BaSr4Ca (P4/mmm)

The starting structure is a calculated one from the Alexandria database (agm005734100).

Method
r2SCAN: meta-GGA DFT (our DFT code), gave the structure
HSE06: hybrid DFT (our DFT code), at the r2SCAN geometry
PBEsol: plane-wave DFT (our DFT code), relaxed for itself

Computing times, on virtual CPUs of a shared Intel Xeon server
Method | k-points | One run
r2SCAN (our DFT code) | 8×8×3 | 94 s on 1 CPU
r2SCAN (VASP) | 8×8×3 | not given
PBEsol (our DFT code) | 8×8×3 | 56 s on 1 CPU
r2SCAN+SOC (our DFT code) | 8×8×3 | 2 min on 2 CPUs
mBEEF (VASP) | 8×8×3 | not given
HSE06 (our DFT code) | 8×8×3 | 94 s on 8 CPUs
One run is the wall time to compute the 6-atom cell from scratch, at fixed geometry with those k-points, plus any analysis of its bands, orbitals and charges, which differs between methods.

HSE06 tends to make a metal's bands too wide and its moments too large, so a GGA is often nearer to measurement. The density of states is a broadened average over interpolated bands, and can be 20% or more from the value at the Fermi level itself.

Structure
The crystal is tetragonal (P4/mmm). Its primitive cell in extended XYZ format, in Å:
6
Lattice="4.8634 0 0 0 4.8634 0 0 0 13.981" pbc="T T T"
Ca 2.432 2.432 6.991
Sr 0 0 4.849
Sr 0 0 9.132
Sr 2.432 2.432 2.507
Sr 2.432 2.432 11.474
Ba 0 0 0

Properties
Property | Method and value
Formation energy (eV/atom) | r2SCAN gives 0.014, PBEsol gives 0.010
Volume per atom (Å³) | r2SCAN gives 55.11, PBEsol gives 50.54
Bulk modulus (GPa) | PBEsol gives 12
Density of states at E_F (states/eV per atom) | r2SCAN gives 1.25, HSE06 gives 1.04, PBEsol gives 1.22
Shear modulus (GPa) | PBEsol gives 6
Highest phonon at Γ (cm⁻¹) | PBEsol gives 132

It has no band gap in r2SCAN. It has none in HSE06 either. The machine-learned potential MACE-MPA-0 has no result, as it relaxes the parent to another structure.

Stability
At 0 K, PBEsol finds no imaginary vibration at the zone centre.